AlP5N6 (P-6m2)

This crystal was modelled from AlB5N6 (P-6m2; itself made from BN by substitution) by replacing B by P.

Structure relaxed by PBE+D3(BJ) in the program Quantum ESPRESSO.

Computing times, on virtual CPUs of a shared server
Method | k-points | One run
PBE+D3(BJ) (Quantum ESPRESSO) | 13×13×2 | 92 s on 6 CPUs
r2SCAN+D3(BJ) (VASP) | 13×13×2 | not given
One run is the wall time to compute the 12-atom cell from scratch, at fixed geometry with those k-points, plus any analysis of its bands, orbitals and charges, which differs between methods.

An atom moved by 1.6 Å as the cell relaxed, so its bonds may not be those that it was built with. A machine-learned potential finds that this structure, once disturbed, distorts and gains at least 412 meV per atom. The density of states is a broadened average over interpolated bands, and can be 20% or more from the value at the Fermi level itself. The formation energy's elemental references include orthorhombic P.

The crystal is hexagonal, P-6m2 (No. 187), with a = 2.906 Å, c = 20.913 Å. Its sites are P 2g (0, 0, 0.1784), 2i (2/3, 1/3, 0.3604), 1b (0, 0, 1/2); N 1a (0, 0, 0), 2h (1/3, 2/3, 0.2185), 2g (0, 0, 0.4104), 1d (1/3, 2/3, 1/2); Al 1e (2/3, 1/3, 0).

In PBE+D3(BJ) it is unstable against its elements.

Property | PBE+D3(BJ)
Formation energy (eV/atom) | 0.317
Volume per atom (Å³) | 12.74
Density of states within 0.4 eV of E_F (states/eV per atom) | 0.28

It has no band gap in PBE+D3(BJ), and the states at the Fermi level are mainly P p and N p.